Relaxed structures: Ca2AlNbO6

Films of Ca2AlNbO6 with (010) faces were cut to different thicknesses. Each has the bulk's composition, and bare surfaces. The in-plane lattice was held at the bulk's, and all atoms relaxed.

Ca2AlNbO6 (P21/c), relaxed in PBEsol:
{"group": "P2_1/c", "cell": {"a": 5.34, "b": 5.42, "c": 9.268, "beta": 125.04}, "sites": [["Al", "2a", 0, 0, 0], ["Ca", "4e", 0.2402, 0.5396, 0.2488], ["Nb", "2d", 0.5, 0, 0.5], ["O", "4e", 0.1671, 0.7157, 0.9609], ["O", "4e", 0.2446, 0.2076, 0.9601], ["O", "4e", 0.3205, 0.518, 0.7452]]}

Ca2AlNbO6 (P21/c), relaxed in r2SCAN+D3(BJ):
{"group": "P2_1/c", "cell": {"a": 5.342, "b": 5.407, "c": 9.267, "beta": 125.07}, "sites": [["Al", "2a", 0, 0, 0], ["Ca", "4e", 0.2413, 0.5371, 0.249], ["Nb", "2d", 0.5, 0, 0.5], ["O", "4e", 0.1688, 0.7168, 0.9623], ["O", "4e", 0.2449, 0.2078, 0.9617], ["O", "4e", 0.3176, 0.5164, 0.7448]]}

The (010) surface of Ca2AlNbO6 (P21/c), 5.4 Å film, relaxed in HSE06:
20
Lattice="5.3537 0.0011 0 -0.0174 7.5992 0 0 0 18.0476" pbc="T T F"
O 1.307 3.753 6.619
O 1.502 0.116 6.922
Ca 2.426 5.765 7.177
Ca 2.808 1.854 7.392
O 5.176 1.865 7.95
Nb 0.171 3.753 8.043
Al 0.24 0.038 8.127
O 3.583 3.997 8.173
O 0.342 5.704 8.229
O 3.781 7.356 8.362
O 1.113 3.556 9.685
O 3.028 1.904 9.818
O 0.914 0.197 9.874
Al 2.908 3.838 9.92
Nb 2.839 7.553 10.005
O 2.491 5.664 10.097
Ca 0.122 5.653 10.656
Ca 5.112 1.966 10.871
O 4.17 3.916 11.125
O 3.975 7.554 11.429

The (010) surface of Ca2AlNbO6 (P21/c), 5.4 Å film, relaxed in PBEsol:
20
Lattice="5.3403 0 0 -0.0189 7.5878 0 0 0 18.0476" pbc="T T F"
O 1.321 3.744 6.621
O 1.514 0.126 6.916
Ca 2.406 5.753 7.158
Ca 2.802 1.86 7.404
O 5.133 1.851 7.918
Nb 0.167 3.743 8.049
Al 0.242 0.04 8.122
O 3.563 4.014 8.172
O 0.364 5.701 8.237
O 3.765 7.313 8.353
O 1.104 3.519 9.694
O 3.044 1.907 9.81
O 0.902 0.22 9.876
Al 2.903 3.834 9.925
Nb 2.828 7.537 9.999
O 2.453 5.645 10.13
Ca 0.122 5.654 10.644
Ca 5.085 1.959 10.89
O 4.175 3.92 11.132
O 3.982 7.538 11.427

The (010) surface of Ca2AlNbO6 (P21/c), 5.4 Å film, relaxed in r2SCAN:
20
Lattice="5.3597 0.0006 0 -0.0181 7.6087 0 0 0 18.0476" pbc="T T F"
O 1.314 3.755 6.618
O 1.497 0.118 6.919
Ca 2.429 5.772 7.173
Ca 2.811 1.856 7.383
O 5.188 1.861 7.969
Al 0.238 0.036 8.129
Nb 0.171 3.758 8.052
O 3.579 4.002 8.169
O 0.347 5.719 8.242
O 3.783 7.366 8.337
O 1.112 3.561 9.711
O 3.036 1.915 9.806
O 0.909 0.197 9.879
Al 2.909 3.841 9.918
Nb 2.841 7.563 9.996
O 2.499 5.665 10.079
Ca 0.123 5.66 10.664
Ca 5.118 1.968 10.875
O 4.168 3.922 11.129
O 3.984 7.559 11.43

The (010) surface of Ca2AlNbO6 (P21/c), 5.4 Å film, relaxed in r2SCAN+D3(BJ):
20
Lattice="5.3423 0.0004 0 -0.0183 7.5842 0 0 0 18.0476" pbc="T T F"
O 1.318 3.74 6.611
O 1.496 0.12 6.903
Ca 2.425 5.754 7.146
Ca 2.799 1.856 7.386
O 5.149 1.851 7.926
Nb 0.171 3.744 8.044
Al 0.238 0.037 8.116
O 3.566 4.005 8.187
O 0.359 5.701 8.231
O 3.767 7.323 8.35
O 1.105 3.531 9.698
O 3.04 1.91 9.817
O 0.904 0.213 9.861
Al 2.9 3.829 9.932
Nb 2.833 7.536 10.003
O 2.469 5.643 10.122
Ca 0.119 5.647 10.662
Ca 5.105 1.962 10.902
O 4.158 3.912 11.145
O 3.98 7.533 11.437

The (010) surface of Ca2AlNbO6 (P21/c), 8.1 Å film, relaxed in HSE06:
30
Lattice="5.3537 0.0011 0 -0.0174 7.5992 0 0 0 20.7573" pbc="T T F"
O 1.596 3.724 6.7
O 1.576 0.07 6.752
O 4.953 1.865 7.41
Ca 2.536 5.798 7.416
Ca 2.666 1.792 7.616
O 0.038 5.696 7.691
Al 0.139 0.059 7.753
Nb 0.102 3.697 7.764
O 3.768 7.454 8.699
O 3.686 3.952 8.752
O 1.031 0.268 9.339
O 1.041 3.506 9.355
Ca 5.282 5.738 10.072
O 2.341 5.672 10.334
Nb 2.677 0.001 10.379
O 2.995 1.928 10.424
Al 2.668 3.8 10.379
Ca 0.054 1.862 10.685
O 4.295 4.094 11.402
O 4.305 7.332 11.418
O 1.651 3.648 12.005
O 1.568 0.146 12.058
Nb 5.234 3.903 12.993
Al 5.198 7.541 13.004
O 5.298 1.905 13.066
Ca 2.671 5.808 13.141
Ca 2.8 1.802 13.342
O 0.384 5.735 13.347
O 3.761 7.53 14.005
O 3.74 3.876 14.057

The (010) surface of Ca2AlNbO6 (P21/c), 8.1 Å film, relaxed in PBEsol:
30
Lattice="5.3403 0 0 -0.0189 7.5878 0 0 0 20.7573" pbc="T T F"
O 1.624 3.706 6.714
O 1.591 0.094 6.755
O 4.913 1.858 7.399
Ca 2.512 5.792 7.396
Al 0.131 0.063 7.74
Ca 2.652 1.796 7.678
O 0.072 5.694 7.674
Nb 0.099 3.688 7.76
O 3.752 7.406 8.688
O 3.675 3.993 8.756
O 1.019 0.284 9.337
O 1.035 3.481 9.363
Ca 5.252 5.73 10.043
Nb 2.67 0 10.379
O 3.025 1.931 10.388
Al 2.661 3.794 10.379
O 2.297 5.657 10.369
Ca 0.07 1.858 10.715
O 4.286 4.107 11.394
O 4.302 7.304 11.42
O 1.647 3.595 12.001
O 1.569 0.182 12.069
Nb 5.223 3.9 12.997
Al 5.19 7.525 13.018
O 5.249 1.894 13.083
Ca 2.67 5.792 13.079
Ca 2.809 1.795 13.361
O 0.408 5.729 13.358
O 3.698 3.882 14.043
O 3.73 7.494 14.002

The (010) surface of Ca2AlNbO6 (P21/c), 8.1 Å film, relaxed in r2SCAN:
30
Lattice="5.3597 0.0006 0 -0.0181 7.6087 0 0 0 20.7573" pbc="T T F"
O 1.62 3.721 6.698
O 1.586 0.088 6.752
O 4.949 1.861 7.411
Ca 2.541 5.809 7.394
Al 0.138 0.061 7.743
Ca 2.666 1.801 7.66
O 0.058 5.712 7.673
Nb 0.104 3.702 7.753
O 3.773 7.442 8.69
O 3.691 3.986 8.758
O 1.026 0.273 9.333
O 1.047 3.505 9.356
Ca 5.278 5.742 10.058
Nb 2.68 0 10.379
O 3.016 1.937 10.398
Al 2.671 3.805 10.379
O 2.325 5.672 10.36
Ca 0.064 1.867 10.699
O 4.294 4.104 11.401
O 4.316 7.336 11.424
O 1.651 3.623 11.999
O 1.568 0.168 12.067
Nb 5.238 3.907 13.004
Al 5.203 7.548 13.014
O 5.284 1.897 13.084
Ca 2.676 5.808 13.098
O 0.392 5.748 13.347
Ca 2.8 1.8 13.364
O 3.755 7.522 14.006
O 3.721 3.889 14.059

The (010) surface of Ca2AlNbO6 (P21/c), 8.1 Å film, relaxed in r2SCAN+D3(BJ):
30
Lattice="5.3423 0.0004 0 -0.0183 7.5842 0 0 0 20.7573" pbc="T T F"
O 1.629 3.711 6.703
O 1.593 0.085 6.756
O 4.933 1.854 7.396
Ca 2.55 5.79 7.404
Al 0.141 0.061 7.739
Ca 2.659 1.797 7.675
Nb 0.106 3.689 7.747
O 0.046 5.696 7.662
O 3.766 7.422 8.697
O 3.685 3.968 8.766
O 1.023 0.28 9.329
O 1.046 3.489 9.351
Ca 5.259 5.72 10.055
O 2.314 5.651 10.35
Nb 2.671 0 10.379
O 3.01 1.933 10.407
Al 2.662 3.792 10.379
Ca 0.065 1.865 10.703
O 4.278 4.096 11.406
O 4.301 7.305 11.428
O 1.639 3.616 11.991
O 1.558 0.163 12.06
Nb 5.218 3.895 13.011
Al 5.183 7.524 13.019
O 5.278 1.889 13.095
Ca 2.665 5.788 13.082
Ca 2.774 1.795 13.353
O 0.391 5.731 13.361
O 3.731 7.5 14.002
O 3.695 3.873 14.054

The (010) surface of Ca2AlNbO6 (P21/c), 10.8 Å film, relaxed in HSE06:
40
Lattice="5.3537 0.0011 0 -0.0174 7.5992 0 0 0 23.4671" pbc="T T F"
O 1.56 3.731 6.655
O 1.582 0.084 6.756
Ca 2.517 5.791 7.377
O 4.972 1.86 7.473
Ca 2.675 1.819 7.564
Al 0.17 0.05 7.798
Nb 0.118 3.71 7.793
O 0.114 5.708 7.774
O 3.66 3.99 8.668
O 3.773 7.429 8.702
O 1.035 0.261 9.38
O 1.067 3.506 9.36
Ca -0.012 5.726 10.225
Nb 2.737 0.043 10.339
O 3.036 1.942 10.321
Al 2.754 3.8 10.306
O 2.355 5.665 10.391
Ca 0.048 1.874 10.728
O 4.255 4.049 11.446
O 4.257 7.362 11.526
O 1.589 3.562 11.941
O 1.587 0.249 12.021
Ca 2.716 5.674 12.739
O 5.041 1.866 13.076
Nb 0.051 3.842 13.128
O 0.35 5.741 13.146
Al 0.086 -0.001 13.161
Ca 2.673 1.927 13.242
O 3.703 4.061 14.087
O 3.735 7.306 14.107
O 0.992 0.19 14.799
O 1.105 3.629 14.765
O 2.8 1.909 15.693
Al 2.838 3.85 15.669
Nb 2.786 7.511 15.674
Ca -0.01 5.618 15.903
O 2.287 5.659 15.994
Ca 5.202 1.992 16.09
O 4.25 3.884 16.711
O 4.228 7.531 16.812

The (010) surface of Ca2AlNbO6 (P21/c), 10.8 Å film, relaxed in PBEsol:
40
Lattice="5.3403 0 0 -0.0189 7.5878 0 0 0 23.4671" pbc="T T F"
O 1.604 3.714 6.678
O 1.603 0.101 6.759
O 4.936 1.853 7.449
Ca 2.508 5.786 7.372
Ca 2.664 1.816 7.632
O 0.134 5.703 7.744
Al 0.163 0.054 7.777
Nb 0.118 3.699 7.781
O 3.661 4.022 8.688
O 3.764 7.388 8.698
O 1.025 0.278 9.371
O 1.058 3.479 9.367
Ca 5.293 5.715 10.17
Nb 2.72 0.036 10.349
O 3.054 1.942 10.294
Al 2.735 3.792 10.314
O 2.307 5.653 10.403
Ca 0.041 1.866 10.734
O 4.246 4.069 11.443
O 4.259 7.325 11.526
O 1.598 3.531 11.941
O 1.585 0.275 12.024
Ca 2.702 5.66 12.733
O 4.986 1.859 13.064
Nb 0.04 3.83 13.118
O 0.375 5.736 13.173
Al 0.055 7.586 13.153
Ca 2.633 1.921 13.297
O 3.686 4.071 14.097
O 3.719 7.273 14.1
O 1.001 0.228 14.779
O 1.104 3.594 14.769
O 2.814 1.91 15.723
Al 2.824 3.848 15.69
Nb 2.778 7.493 15.686
Ca 5.325 5.61 15.835
O 2.256 5.647 16.018
Ca 5.187 1.992 16.095
O 4.264 3.895 16.708
O 4.264 7.508 16.789

The (010) surface of Ca2AlNbO6 (P21/c), 10.8 Å film, relaxed in r2SCAN:
40
Lattice="5.3597 0.0006 0 -0.0181 7.6087 0 0 0 23.4671" pbc="T T F"
O 1.596 3.728 6.659
O 1.597 0.095 6.755
Ca 2.533 5.803 7.367
O 4.97 1.856 7.46
Ca 2.677 1.822 7.61
O 0.118 5.723 7.741
Al 0.169 0.052 7.779
Nb 0.12 3.714 7.773
O 3.673 4.014 8.685
O 3.782 7.424 8.697
O 1.029 0.267 9.366
O 1.068 3.505 9.357
Ca 5.323 5.73 10.19
Nb 2.731 0.037 10.345
O 3.046 1.949 10.305
Al 2.746 3.803 10.31
O 2.334 5.666 10.395
Ca 0.04 1.875 10.721
O 4.253 4.065 11.442
O 4.268 7.358 11.53
O 1.597 3.553 11.937
O 1.582 0.26 12.025
Ca 2.711 5.68 12.746
O 5.023 1.862 13.072
Nb 0.042 3.841 13.122
O 0.357 5.753 13.162
Al 0.057 7.607 13.157
Ca 2.653 1.925 13.277
O 3.7 4.071 14.101
O 3.739 7.309 14.11
O 1.002 0.209 14.782
O 1.111 3.619 14.77
O 2.807 1.919 15.726
Al 2.839 3.856 15.688
Nb 2.791 7.519 15.694
Ca -0.012 5.626 15.857
O 2.281 5.66 16.007
Ca 5.222 1.999 16.1
O 4.267 3.9 16.712
O 4.267 7.533 16.808

The (010) surface of Ca2AlNbO6 (P21/c), 10.8 Å film, relaxed in r2SCAN+D3(BJ):
40
Lattice="5.3423 0.0004 0 -0.0183 7.5842 0 0 0 23.4671" pbc="T T F"
O 1.605 3.715 6.668
O 1.602 0.096 6.761
Ca 2.539 5.785 7.375
O 4.95 1.848 7.455
Ca 2.668 1.817 7.639
O 0.108 5.707 7.727
Al 0.169 0.051 7.777
Nb 0.121 3.703 7.769
O 3.666 4.005 8.7
O 3.773 7.397 8.708
O 1.024 0.268 9.365
O 1.064 3.492 9.356
Ca 5.296 5.709 10.182
O 3.037 1.943 10.306
Al 2.732 3.791 10.316
Nb 2.718 0.034 10.351
O 2.317 5.646 10.4
Ca 0.037 1.87 10.721
O 4.236 4.056 11.444
O 4.254 7.329 11.534
O 1.592 3.536 11.933
O 1.574 0.263 12.023
Ca 2.699 5.662 12.747
O 4.997 1.854 13.067
Nb 0.038 3.826 13.116
O 0.357 5.735 13.161
Al 0.052 7.582 13.151
Ca 2.634 1.916 13.285
O 3.686 4.06 14.102
O 3.726 7.285 14.111
O 1.004 0.213 14.767
O 1.111 3.604 14.759
O 2.788 1.915 15.74
Al 2.831 3.844 15.69
Nb 2.783 7.495 15.698
Ca -0.013 5.609 15.828
O 2.27 5.64 16.012
Ca 5.219 1.994 16.093
O 4.264 3.889 16.706
O 4.267 7.508 16.799
